Relaxed structures: Mo2Ru3Co2

The amount of W in Mo2Ru3Co2 was varied, by putting it in place of one Mo atom (site 2 of 4) in cells of 42 and 14 atoms. In each cell the atoms and the lattice relaxed.

Mo2Ru3Co2 (P3m1), spin-polarized, relaxed in HSE06 (doubtful):
{"group": "P3m1", "cell": {"a": 2.723, "c": 30.064}, "sites": [["Co", "1b", "1/3", "2/3", 0.0301], ["Co", "1b", "1/3", "2/3", 0.7549], ["Co", "1c", "2/3", "1/3", 0.2442], ["Co", "1c", "2/3", "1/3", 0.9667], ["Mo", "1b", "1/3", "2/3", 0.1717], ["Mo", "1b", "1/3", "2/3", 0.469], ["Mo", "1c", "2/3", "1/3", 0.386], ["Mo", "1c", "2/3", "1/3", 0.6824], ["Ru", "1b", "1/3", "2/3", 0.3173], ["Ru", "1b", "1/3", "2/3", 0.6131], ["Ru", "1b", "1/3", "2/3", 0.8943], ["Ru", "1c", "2/3", "1/3", 0.1035], ["Ru", "1c", "2/3", "1/3", 0.5387], ["Ru", "1c", "2/3", "1/3", 0.8281]]}

W substituting for Mo (site 2 of 4) in Mo2Ru3Co2 (P3m1), 8.33% W, spin-polarized, relaxed in PBEsol:
{"group": "P31m", "cell": {"a": 4.656, "c": 29.484}, "sites": [["Co", "1a", 0, 0, 0.2416], ["Co", "1a", 0, 0, 0.9661], ["Co", "2b", "1/3", "2/3", 0.2414], ["Co", "2b", "1/3", "2/3", 0.9661], ["Co", "3c", 0, 0.6666, 0.7596], ["Co", "3c", 0, 0.6667, 0.0291], ["Mo", "1a", 0, 0, 0.6894], ["Mo", "2b", "1/3", "2/3", 0.3837], ["Mo", "2b", "1/3", "2/3", 0.6894], ["Mo", "3c", 0, 0.6666, 0.4678], ["Mo", "3c", 0, 0.6667, 0.1716], ["Ru", "1a", 0, 0, 0.0981], ["Ru", "1a", 0, 0, 0.5415], ["Ru", "1a", 0, 0, 0.8276], ["Ru", "2b", "1/3", "2/3", 0.0981], ["Ru", "2b", "1/3", "2/3", 0.5415], ["Ru", "2b", "1/3", "2/3", 0.8276], ["Ru", "3c", 0, 0.6667, 0.8982], ["Ru", "3c", 0, 0.6667, 0.6152], ["Ru", "3c", 0, 0.6669, 0.3106], ["W", "1a", 0, 0, 0.3838]]}

W substituting for Mo (site 2 of 4) in Mo2Ru3Co2 (P3m1), 25% W, spin-polarized, relaxed in PBEsol:
14
Lattice="2.6906 0 0 -1.3453 2.3301 0 0 0 29.4903" pbc="T T T"
Co 0 1.553 0.854
Ru 1.345 0.777 2.887
Mo 0 1.553 5.053
Co 1.345 0.777 7.113
Ru 0 1.553 9.149
W 1.345 0.777 11.323
Mo 0 1.553 13.807
Ru 1.345 0.777 15.974
Ru 0 1.553 18.151
Mo 1.345 0.777 20.333
Co 0 1.553 22.404
Ru 1.345 0.777 24.406
Ru 0 1.553 26.488
Co 1.345 0.777 28.49

W substituting for Mo (site 2 of 4) in Mo2Ru3Co2 (P3m1), 25% W, spin-polarized, relaxed in HSE06 (doubtful):
14
Lattice="2.7282 0 0 -1.3641 2.3627 0 0 0 30.0598" pbc="T T T"
Co 0 1.575 0.899
Ru 1.364 0.788 3.102
Mo 0 1.575 5.153
Co 1.364 0.788 7.325
Ru 0 1.575 9.524
W 1.364 0.788 11.617
Mo 0 1.575 14.112
Ru 1.364 0.788 16.204
Ru 0 1.575 18.44
Mo 1.364 0.788 20.52
Co 0 1.575 22.695
Ru 1.364 0.788 24.895
Ru 0 1.575 26.878
Co 1.364 0.788 29.056
